Relaxed structures: Ga3AlN2As2

Films of Ga3AlN2As2 with (010) faces were cut to different thicknesses. Each has the bulk's composition, and bare surfaces. Indices refer to the conventional cell of the ordered crystal (Cm). On the hexagonal axes of the simpler crystal in which Al and Ga aren't told apart, (010) is of the type {11-20}. The in-plane lattice was held at the bulk's, and all atoms relaxed.

Ga3AlN2As2 (Cm), relaxed in r2SCAN:
{"group": "Cm", "cell": {"a": 13.47, "b": 3.547, "c": 6.186, "beta": 117.33}, "sites": [["Al", "2a", 0.2747, 0.5, 0.1091], ["As", "2a", 0.0649, 0, 0.4001], ["As", "2a", 0.0676, 0.5, 0.9023], ["Ga", "2a", 0.2685, 0, 0.5958], ["Ga", "2a", 0.4748, 0, 0.1398], ["Ga", "2a", 0.4758, 0.5, 0.6446], ["N", "2a", 0.3112, 0, 0.9895], ["N", "2a", 0.3123, 0.5, 0.4688]]}

The (010) surface of Ga3AlN2As2 (Cm), 3.5 Å film, relaxed in r2SCAN:
16
Lattice="11.9657 0.005 0 -0.003 6.1856 0 0 0 14.7704" pbc="T T F"
As 5.134 0.776 5.94
As 11.108 0.778 5.96
Ga 3.01 0.775 7.047
Al 8.947 0.777 7.049
Ga 0.248 2.311 7.393
N 2.102 2.334 7.415
Ga 6.231 2.331 7.378
N 8.085 2.309 7.356
Ga 0.247 5.421 7.392
N 2.101 5.399 7.414
Ga 6.23 5.406 7.377
N 8.084 5.43 7.356
Al 2.963 3.867 7.721
Ga 8.992 3.87 7.724
As 5.123 3.868 8.81
As 11.115 3.871 8.83

The (010) surface of Ga3AlN2As2 (Cm), 3.5 Å film, relaxed in PBEsol:
16
Lattice="12.0178 0.0013 0 -0.0049 6.1449 0 0 0 14.7704" pbc="T T F"
As 5.161 0.768 5.931
As 11.149 0.768 5.936
Ga 3.033 0.769 7.037
Al 8.995 0.77 7.058
Ga 0.247 2.295 7.382
N 2.103 2.316 7.401
Ga 6.256 2.315 7.387
N 8.112 2.294 7.368
Ga 0.244 5.387 7.383
N 2.101 5.366 7.402
Ga 6.253 5.368 7.388
N 8.11 5.389 7.37
Al 2.984 3.841 7.712
Ga 9.039 3.842 7.734
As 5.138 3.84 8.835
As 11.168 3.841 8.84

The (010) surface of Ga3AlN2As2 (Cm), 5.3 Å film, relaxed in r2SCAN:
24
Lattice="11.9657 0.005 0 -0.003 6.1856 0 0 0 16.5408" pbc="T T F"
As 5.22 1.221 6.01
As 11.177 1.241 6.013
Ga 0.285 5.399 6.616
Ga 6.275 5.368 6.638
N 2.132 5.223 6.813
N 8.127 5.28 6.787
Ga 2.998 0.708 6.888
Al 8.928 0.729 6.896
Ga 0.192 1.857 8.27
Ga 6.187 1.869 8.27
N 8.225 1.939 8.27
N 2.204 2.042 8.27
As 5.117 4.032 8.27
As 11.134 4.044 8.27
Al 2.577 4.072 8.27
Ga 8.659 4.091 8.27
Al 8.928 0.729 9.645
Ga 2.998 0.708 9.653
N 2.132 5.223 9.727
N 8.127 5.28 9.753
Ga 0.285 5.399 9.925
Ga 6.275 5.368 9.903
As 5.22 1.221 10.531
As 11.177 1.241 10.527

The (010) surface of Ga3AlN2As2 (Cm), 5.3 Å film, relaxed in PBEsol:
24
Lattice="12.0178 0.0013 0 -0.0049 6.1449 0 0 0 16.5408" pbc="T T F"
As 5.246 1.234 6.011
As 11.227 1.258 6.012
Ga 6.3 5.335 6.646
Ga 0.283 5.373 6.622
N 2.137 5.182 6.799
N 8.16 5.226 6.779
Ga 3.025 0.696 6.896
Al 8.978 0.714 6.903
Ga 0.201 1.824 8.27
Ga 6.22 1.838 8.27
N 8.257 1.937 8.27
N 2.211 2.028 8.27
Al 2.565 4.039 8.27
As 5.122 4 8.27
Ga 8.681 4.041 8.27
As 11.173 4.012 8.27
Ga 3.025 0.696 9.645
Al 8.978 0.714 9.638
N 2.137 5.182 9.742
N 8.16 5.226 9.762
Ga 6.3 5.335 9.895
Ga 0.283 5.373 9.919
As 5.246 1.234 10.53
As 11.227 1.258 10.529

The (010) surface of Ga3AlN2As2 (Cm), 7.1 Å film, relaxed in r2SCAN:
32
Lattice="11.9657 0.005 0 -0.003 6.1856 0 0 0 18.3113" pbc="T T F"
As 5.209 1.152 5.849
As 11.149 1.177 5.849
Ga 0.286 5.473 6.741
Ga 6.281 5.434 6.773
Ga 3.082 0.772 7.021
N 8.123 5.339 7.05
Al 9.033 0.738 7.065
N 2.117 5.333 7.073
Ga 0.23 1.916 7.986
Ga 6.218 1.934 7.992
N 8.209 1.98 8.242
N 2.204 2.087 8.205
As 5.144 4.04 8.322
Ga 8.671 4.038 8.335
As 11.164 4.046 8.312
Al 2.598 4.064 8.33
Ga 2.69 0.942 9.977
As 11.129 0.949 9.989
As 5.182 0.951 9.999
Al 8.582 0.973 9.981
N 2.225 5.07 10.069
N 8.185 5.182 10.107
Ga 0.234 5.024 10.32
Ga 6.211 5.011 10.325
N 8.101 2.243 11.239
Al 3.049 3.828 11.246
N 2.142 2.244 11.261
Ga 9.063 3.867 11.29
Ga 0.299 2.339 11.538
Ga 6.271 2.383 11.57
As 11.191 4.247 12.462
As 5.165 4.268 12.462

The (010) surface of Ga3AlN2As2 (Cm), 7.1 Å film, relaxed in PBEsol:
32
Lattice="12.0178 0.0013 0 -0.0049 6.1449 0 0 0 18.3113" pbc="T T F"
As 5.238 1.151 5.839
As 11.195 1.179 5.823
Ga 0.281 5.446 6.748
Ga 6.306 5.408 6.81
Ga 3.117 0.753 7.021
Al 9.104 0.728 7.094
N 2.121 5.288 7.052
N 8.156 5.299 7.069
Ga 0.236 1.896 7.962
Ga 6.253 1.919 7.982
N 2.211 2.063 8.193
N 8.241 1.977 8.251
Al 2.583 4.029 8.333
As 11.207 4.019 8.329
As 5.149 4.011 8.356
Ga 8.695 4.003 8.362
Ga 2.689 0.93 9.949
As 5.201 0.946 9.982
As 11.16 0.94 9.955
Al 8.594 0.957 9.979
N 2.23 5.049 10.06
N 8.217 5.136 10.118
Ga 0.241 4.991 10.329
Ga 6.243 4.969 10.349
N 2.15 2.226 11.242
Al 3.092 3.799 11.217
N 8.132 2.216 11.26
Ga 9.123 3.826 11.29
Ga 0.3 2.335 11.501
Ga 6.293 2.374 11.563
As 11.245 4.225 12.472
As 5.184 4.251 12.488

The (010) surface of Ga3AlN2As2 (Cm), 8.9 Å film, relaxed in r2SCAN:
40
Lattice="11.9657 0.005 0 -0.003 6.1856 0 0 0 20.0817" pbc="T T F"
As 5.215 1.215 5.883
As 11.173 1.241 5.894
Ga 0.334 5.494 6.643
Ga 6.334 5.464 6.658
N 8.152 5.379 7.043
Ga 3.117 0.757 7.101
Al 9.061 0.77 7.147
N 2.138 5.334 7.088
Ga 6.226 1.95 8.045
Ga 0.235 1.926 8.053
As 5.129 4.048 8.105
As 11.141 4.05 8.109
N 8.213 1.987 8.387
N 2.214 2.076 8.359
Al 2.626 4.081 8.391
Ga 8.691 4.095 8.385
Ga 2.671 0.984 10.041
As 5.194 0.993 10.041
Al 8.569 0.96 10.041
As 11.141 0.993 10.041
Ga 0.203 5.028 10.041
N 2.188 4.994 10.041
Ga 6.173 5.007 10.041
N 8.157 5.115 10.041
N 8.213 1.987 11.695
N 2.214 2.076 11.722
Al 2.626 4.081 11.691
Ga 8.691 4.095 11.697
Ga 0.235 1.926 12.029
Ga 6.226 1.95 12.036
As 5.129 4.048 11.977
As 11.141 4.05 11.973
Al 9.061 0.77 12.935
Ga 3.117 0.757 12.98
N 2.138 5.334 12.994
N 8.152 5.379 13.039
Ga 0.334 5.494 13.439
Ga 6.334 5.464 13.424
As 5.215 1.215 14.198
As 11.173 1.241 14.188

The (010) surface of Ga3AlN2As2 (Cm), 8.9 Å film, relaxed in PBEsol:
40
Lattice="12.0178 0.0013 0 -0.0049 6.1449 0 0 0 20.0817" pbc="T T F"
As 5.24 1.228 5.883
As 11.228 1.258 5.892
Ga 0.34 5.47 6.642
Ga 6.37 5.439 6.665
N 8.192 5.332 7.045
Ga 3.155 0.742 7.119
N 2.149 5.29 7.076
Al 9.135 0.754 7.176
Ga 6.258 1.931 8.045
Ga 0.246 1.903 8.057
As 5.135 4.027 8.1
As 11.182 4.024 8.105
N 8.243 1.982 8.39
N 2.222 2.054 8.369
Al 2.619 4.045 8.394
Ga 8.717 4.046 8.391
Ga 2.668 0.946 10.041
Al 8.569 0.936 10.041
As 5.21 0.991 10.041
As 11.159 0.994 10.041
Ga 0.197 4.998 10.041
N 2.188 4.979 10.041
Ga 6.196 4.962 10.041
N 8.183 5.066 10.041
N 8.243 1.982 11.691
N 2.222 2.054 11.713
Al 2.619 4.045 11.687
Ga 8.717 4.046 11.691
Ga 0.246 1.903 12.024
Ga 6.258 1.931 12.037
As 5.135 4.027 11.981
As 11.182 4.024 11.976
Al 9.135 0.754 12.906
Ga 3.155 0.742 12.962
N 2.149 5.29 13.006
N 8.192 5.332 13.037
Ga 6.37 5.439 13.417
Ga 0.34 5.47 13.44
As 5.24 1.228 14.199
As 11.228 1.258 14.19
